Relaxed structures: In2Al2PAs3

Shear strain was applied to In2Al2PAs3 between [1-100] and [11-20]. The strain is the decrease of the right angle between them, in hundredths of a radian. Indices refer to the conventional cell of the ordered crystal (R3m). Only the atoms relaxed in the strained cells.

In2Al2PAs3 (R3m), relaxed in HSE06 (our DFT code):
{"group": "R3m", "cell": {"a": 4.13, "c": 40.533}, "sites": [["Al", "3a", 0, 0, 0.4357], ["Al", "3a", 0, 0, 0.6892], ["As", "3a", 0, 0, 0.0036], ["As", "3a", 0, 0, 0.4961], ["As", "3a", 0, 0, 0.75], ["In", "3a", 0, 0, 0.1872], ["In", "3a", 0, 0, 0.9383], ["P", "3a", 0, 0, 0.25]]}

In2Al2PAs3 (R3m), relaxed in PBEsol (our DFT code):
{"group": "R3m", "cell": {"a": 4.12, "c": 40.402}, "sites": [["Al", "3a", 0, 0, 0.3109], ["Al", "3a", 0, 0, 0.5644], ["As", "3a", 0, 0, 0.25], ["As", "3a", 0, 0, 0.5039], ["As", "3a", 0, 0, 0.9964], ["In", "3a", 0, 0, 0.0617], ["In", "3a", 0, 0, 0.8127], ["P", "3a", 0, 0, 0.75]]}

In2Al2PAs3 (R3m), relaxed in r2SCAN+D3(BJ)-ATM (our DFT code):
{"group": "R3m", "cell": {"a": 4.113, "c": 40.39}, "sites": [["Al", "3a", 0, 0, 0.4356], ["Al", "3a", 0, 0, 0.6892], ["As", "3a", 0, 0, 0.0038], ["As", "3a", 0, 0, 0.4959], ["As", "3a", 0, 0, 0.75], ["In", "3a", 0, 0, 0.1872], ["In", "3a", 0, 0, 0.9385], ["P", "3a", 0, 0, 0.25]]}

In2Al2PAs3 (R3m), relaxed in HISS (our DFT code):
{"group": "R3m", "cell": {"a": 4.107, "c": 40.31}, "sites": [["Al", "3a", 0, 0, 0.4358], ["Al", "3a", 0, 0, 0.6891], ["As", "3a", 0, 0, 0.0034], ["As", "3a", 0, 0, 0.4962], ["As", "3a", 0, 0, 0.75], ["In", "3a", 0, 0, 0.1872], ["In", "3a", 0, 0, 0.9382], ["P", "3a", 0, 0, 0.25]]}

In2Al2PAs3 (R3m), relaxed in LDA (SIESTA):
{"group": "R3m", "cell": {"a": 4.105, "c": 40.26}, "sites": [["Al", "3a", 0, 0, 0.4356], ["Al", "3a", 0, 0, 0.689], ["As", "3a", 0, 0, 0.0036], ["As", "3a", 0, 0, 0.4961], ["As", "3a", 0, 0, 0.75], ["In", "3a", 0, 0, 0.1873], ["In", "3a", 0, 0, 0.9383], ["P", "3a", 0, 0, 0.25]]}

In2Al2PAs3 (R3m), +1.12% shear strain between [1-100] and [11-20], relaxed in HSE06 (our DFT code):
8
Lattice="-3.5882 -2.085 0 3.5651 -2.045 0 1.2038 2.0717 13.511" pbc="T T T"
In 0 0.005 2.501
P 1.181 -2.062 3.379
In 1.181 -2.051 5.924
As 2.384 0.01 6.915
Al 2.384 0.016 9.363
As 0 -0.004 10.132
Al 0 0.001 12.598
As 1.181 -2.064 13.365

In2Al2PAs3 (R3m), +1.12% shear strain between [1-100] and [11-20], relaxed in PBEsol (our DFT code):
8
Lattice="-3.5793 -2.0799 0 3.5563 -2.0399 0 1.2008 2.0665 13.4675" pbc="T T T"
In 0 0.005 2.493
P 1.178 -2.057 3.366
In 1.178 -2.046 5.9
As 2.379 0.01 6.891
Al 2.378 0.017 9.334
As 0 -0.004 10.099
Al 0 0.001 12.563
As 1.178 -2.059 13.323

In2Al2PAs3 (R3m), +1.12% shear strain between [1-100] and [11-20], relaxed in r2SCAN (our DFT code):
8
Lattice="-3.587 -2.0843 0 3.5639 -2.0443 0 1.2034 2.071 13.5117" pbc="T T T"
In 0 0.005 2.497
P 1.18 -2.062 3.38
In 1.18 -2.05 5.926
As 2.384 0.011 6.921
Al 2.384 0.016 9.365
As 0 -0.003 10.133
Al 0 0 12.598
As 1.18 -2.064 13.361

In2Al2PAs3 (R3m), +2.25% shear strain between [1-100] and [11-20], relaxed in HSE06 (our DFT code):
8
Lattice="-3.5999 -2.1052 0 3.5534 -2.0247 0 1.2154 2.0784 13.511" pbc="T T T"
In 0 0.011 2.501
P 1.169 -2.059 3.38
In 1.169 -2.037 5.924
As 2.385 0.021 6.915
Al 2.384 0.033 9.362
As 0 -0.007 10.132
Al 0 0.001 12.598
As 1.169 -2.063 13.365

In2Al2PAs3 (R3m), +2.25% shear strain between [1-100] and [11-20], relaxed in PBEsol (our DFT code):
8
Lattice="-3.591 -2.1 0 3.5446 -2.0197 0 1.2124 2.0733 13.4675" pbc="T T T"
In 0 0.01 2.493
P 1.166 -2.055 3.367
In 1.166 -2.032 5.9
As 2.379 0.021 6.891
Al 2.378 0.034 9.334
As 0 -0.007 10.099
Al 0 0.002 12.563
As 1.167 -2.059 13.323

In2Al2PAs3 (R3m), +2.25% shear strain between [1-100] and [11-20], relaxed in r2SCAN (our DFT code):
8
Lattice="-3.5987 -2.1045 0 3.5522 -2.0241 0 1.215 2.0777 13.5117" pbc="T T T"
In 0 0.011 2.497
P 1.169 -2.059 3.38
In 1.169 -2.035 5.926
As 2.384 0.021 6.921
Al 2.383 0.033 9.365
As 0 -0.007 10.133
Al 0 0 12.598
As 1.169 -2.063 13.361

In2Al2PAs3 (R3m), +2.25% shear strain between [1-100] and [11-20], relaxed in r2SCAN+D3(BJ)-ATM (our DFT code):
8
Lattice="-3.5853 -2.0967 0 3.539 -2.0165 0 1.2105 2.07 13.4635" pbc="T T T"
In 0 0.011 2.486
P 1.164 -2.052 3.367
In 1.164 -2.027 5.903
As 2.375 0.022 6.899
Al 2.374 0.033 9.333
As 0 -0.007 10.097
Al 0 0 12.554
As 1.165 -2.056 13.312

In2Al2PAs3 (R3m), +2.25% shear strain between [1-100] and [11-20], relaxed in LDA (SIESTA):
8
Lattice="-3.5785 -2.0927 0 3.5323 -2.0127 0 1.2082 2.066 13.4201" pbc="T T T"
In 0.001 0.01 2.482
P 1.163 -2.048 3.353
In 1.163 -2.025 5.879
As 2.371 0.021 6.867
Al 2.369 0.034 9.302
As -0.001 -0.007 10.064
Al -0.001 0.002 12.521
As 1.162 -2.052 13.277

In2Al2PAs3 (R3m), +3.38% shear strain between [1-100] and [11-20], relaxed in HSE06 (our DFT code):
8
Lattice="-3.6115 -2.1254 0 3.5418 -2.0045 0 1.2271 2.0851 13.511" pbc="T T T"
In 0 0.016 2.501
P 1.158 -2.057 3.38
In 1.157 -2.023 5.924
As 2.385 0.031 6.915
Al 2.384 0.049 9.362
As 0 -0.011 10.132
Al 0 0.002 12.598
As -2.384 -0.058 13.365

In2Al2PAs3 (R3m), +3.38% shear strain between [1-100] and [11-20], relaxed in PBEsol (our DFT code):
8
Lattice="-3.6026 -2.1202 0 3.533 -1.9996 0 1.2241 2.08 13.4675" pbc="T T T"
In 0 0.016 2.493
P 1.155 -2.052 3.367
In 1.154 -2.017 5.9
As 2.379 0.031 6.891
Al 2.378 0.051 9.334
As 0 -0.011 10.099
Al 0 0.002 12.563
As -2.378 -0.059 13.323

In2Al2PAs3 (R3m), +3.38% shear strain between [1-100] and [11-20], relaxed in r2SCAN (our DFT code):
8
Lattice="-3.6103 -2.1247 0 3.5406 -2.0039 0 1.2267 2.0844 13.5117" pbc="T T T"
In 0 0.016 2.497
P 1.158 -2.056 3.38
In 1.157 -2.021 5.926
As 2.384 0.032 6.921
Al 2.383 0.049 9.364
As 0 -0.01 10.133
Al 0 0 12.598
As -2.383 -0.059 13.361

In2Al2PAs3 (R3m), +3.38% shear strain between [1-100] and [11-20], relaxed in r2SCAN+D3(BJ)-ATM (our DFT code):
8
Lattice="-3.5969 -2.1168 0 3.5274 -1.9964 0 1.2221 2.0767 13.4635" pbc="T T T"
In 0 0.016 2.486
P 1.153 -2.049 3.368
In 1.152 -2.012 5.903
As 2.375 0.033 6.899
Al 2.374 0.05 9.333
As 0 -0.011 10.097
Al 0 0 12.554
As -2.374 -0.06 13.312

In2Al2PAs3 (R3m), +3.38% shear strain between [1-100] and [11-20], relaxed in HISS (our DFT code):
8
Lattice="-3.5918 -2.1138 0 3.5224 -1.9936 0 1.2204 2.0737 13.437" pbc="T T T"
In 0 0.016 2.49
P 1.151 -2.045 3.361
In 1.151 -2.012 5.89
As 2.372 0.031 6.87
Al 2.371 0.049 9.307
As 0 -0.011 10.077
Al 0 0.002 12.533
As -2.371 -0.056 13.299

In2Al2PAs3 (R3m), +3.38% shear strain between [1-100] and [11-20], relaxed in LDA (SIESTA):
8
Lattice="-3.5901 -2.1128 0 3.5207 -1.9926 0 1.2198 2.0727 13.4201" pbc="T T T"
In 0 0.015 2.482
P 1.151 -2.045 3.353
In 1.151 -2.01 5.879
As 2.371 0.031 6.867
Al 2.369 0.051 9.302
As -0.001 -0.01 10.064
Al -0.001 0.002 12.521
As -2.37 -0.059 13.277
